Relaxed structures: AgGaSeTe

A uniaxial stress strained AgGaSeTe along [001]. Positive strain is tensile. Indices refer to the conventional cell of the ordered crystal (Cm). The atoms and the rest of the lattice relaxed, so that the only stress is the imposed one.

AgGaSeTe (Cm), relaxed in r2SCAN (VASP):
{"group": "Cm", "cell": {"a": 11.815, "b": 3.946, "c": 4.208, "beta": 107.2}, "sites": [["Ag", "2a", 0.1187, 0, 0.0991], ["Ga", "2a", 0.3829, 0.5, 0.9671], ["Se", "2a", 0.3557, 0, 0.3106], ["Te", "2a", 0.1427, 0.5, 0.6232]]}

AgGaSeTe (Cm), relaxed in LDA (CP2K):
{"group": "Cm", "cell": {"a": 11.707, "b": 3.903, "c": 4.047, "beta": 108.55}, "sites": [["Ag", "2a", 0.1201, 0, 0.1032], ["Ga", "2a", 0.3858, 0.5, 0.9479], ["Se", "2a", 0.356, 0, 0.328], ["Te", "2a", 0.1381, 0.5, 0.6209]]}

AgGaSeTe (Cm), -0.8% uniaxial strain along [001], relaxed in r2SCAN (VASP):
{"group": "Cm", "cell": {"a": 11.822, "b": 3.958, "c": 4.177, "beta": 107.13}, "sites": [["Ag", "2a", 0.1188, 0, 0.0996], ["Ga", "2a", 0.3829, 0.5, 0.9654], ["Se", "2a", 0.3558, 0, 0.3116], ["Te", "2a", 0.1425, 0.5, 0.6234]]}

AgGaSeTe (Cm), -0.8% uniaxial strain along [001], relaxed in PBEsol (VASP):
{"group": "Cm", "cell": {"a": 11.815, "b": 3.927, "c": 4.011, "beta": 108.68}, "sites": [["Ag", "2a", 0.1209, 0, 0.1042], ["Ga", "2a", 0.3854, 0.5, 0.9406], ["Se", "2a", 0.3563, 0, 0.3349], ["Te", "2a", 0.1374, 0.5, 0.6204]]}

AgGaSeTe (Cm), -0.8% uniaxial strain along [001], relaxed in LDA (CP2K):
{"group": "Cm", "cell": {"a": 11.713, "b": 3.919, "c": 4.014, "beta": 108.44}, "sites": [["Ag", "2a", 0.1201, 0, 0.1041], ["Ga", "2a", 0.3858, 0.5, 0.9451], ["Se", "2a", 0.3561, 0, 0.3293], ["Te", "2a", 0.1379, 0.5, 0.6216]]}

AgGaSeTe (Cm), -1.6% uniaxial strain along [001], relaxed in r2SCAN (VASP):
{"group": "Cm", "cell": {"a": 11.832, "b": 3.973, "c": 4.143, "beta": 107.1}, "sites": [["Ag", "2a", 0.1188, 0, 0.0989], ["Ga", "2a", 0.3829, 0.5, 0.9653], ["Se", "2a", 0.3557, 0, 0.3131], ["Te", "2a", 0.1425, 0.5, 0.6226]]}

AgGaSeTe (Cm), -1.6% uniaxial strain along [001], relaxed in PBEsol (VASP):
{"group": "Cm", "cell": {"a": 11.822, "b": 3.943, "c": 3.978, "beta": 108.56}, "sites": [["Ag", "2a", 0.121, 0, 0.106], ["Ga", "2a", 0.3853, 0.5, 0.9357], ["Se", "2a", 0.3566, 0, 0.3363], ["Te", "2a", 0.1372, 0.5, 0.622]]}

AgGaSeTe (Cm), -1.6% uniaxial strain along [001], relaxed in LDA (CP2K):
{"group": "Cm", "cell": {"a": 11.721, "b": 3.935, "c": 3.982, "beta": 108.37}, "sites": [["Ag", "2a", 0.1203, 0, 0.1052], ["Ga", "2a", 0.3858, 0.5, 0.9413], ["Se", "2a", 0.3563, 0, 0.3311], ["Te", "2a", 0.1377, 0.5, 0.6225]]}

AgGaSeTe (Cm), -2.4% uniaxial strain along [001], relaxed in r2SCAN (VASP):
{"group": "Cm", "cell": {"a": 11.844, "b": 3.986, "c": 4.109, "beta": 107.04}, "sites": [["Ag", "2a", 0.119, 0, 0.1002], ["Ga", "2a", 0.383, 0.5, 0.9622], ["Se", "2a", 0.3558, 0, 0.3141], ["Te", "2a", 0.1423, 0.5, 0.6235]]}

AgGaSeTe (Cm), -2.4% uniaxial strain along [001], relaxed in PBEsol (VASP):
{"group": "Cm", "cell": {"a": 11.833, "b": 3.959, "c": 3.946, "beta": 108.48}, "sites": [["Ag", "2a", 0.3788, 0.5, 0.8918], ["Ga", "2a", 0.1149, 0, 0.0702], ["Se", "2a", 0.1432, 0.5, 0.6617], ["Te", "2a", 0.3632, 0, 0.3763]]}

AgGaSeTe (Cm), -2.4% uniaxial strain along [001], relaxed in LDA (CP2K):
{"group": "Cm", "cell": {"a": 11.729, "b": 3.951, "c": 3.949, "beta": 108.29}, "sites": [["Ag", "2a", 0.3796, 0.5, 0.8932], ["Ga", "2a", 0.1144, 0, 0.0633], ["Se", "2a", 0.1435, 0.5, 0.6673], ["Te", "2a", 0.3626, 0, 0.3762]]}

AgGaSeTe (Cm), -2.4% uniaxial strain along [001], other dimensions held, relaxed in r2SCAN (VASP):
{"group": "Cm", "cell": {"a": 11.783, "b": 3.945, "c": 4.11, "beta": 106.73}, "sites": [["Ag", "2a", 0.1189, 0, 0.1018], ["Ga", "2a", 0.383, 0.5, 0.958], ["Se", "2a", 0.3561, 0, 0.3155], ["Te", "2a", 0.142, 0.5, 0.6248]]}

AgGaSeTe (Cm), -2.4% uniaxial strain along [001], other dimensions held, relaxed in PBEsol (VASP):
{"group": "Cm", "cell": {"a": 11.78, "b": 3.91, "c": 3.946, "beta": 108.37}, "sites": [["Ag", "2a", 0.1211, 0, 0.1097], ["Ga", "2a", 0.3851, 0.5, 0.9239], ["Se", "2a", 0.3572, 0, 0.3413], ["Te", "2a", 0.1366, 0.5, 0.6251]]}

AgGaSeTe (Cm), -2.4% uniaxial strain along [001], other dimensions held, relaxed in LDA (CP2K):
{"group": "Cm", "cell": {"a": 11.678, "b": 3.903, "c": 3.95, "beta": 108.12}, "sites": [["Ag", "2a", 0.1204, 0, 0.1082], ["Ga", "2a", 0.3855, 0.5, 0.9315], ["Se", "2a", 0.3569, 0, 0.3353], ["Te", "2a", 0.1372, 0.5, 0.6249]]}
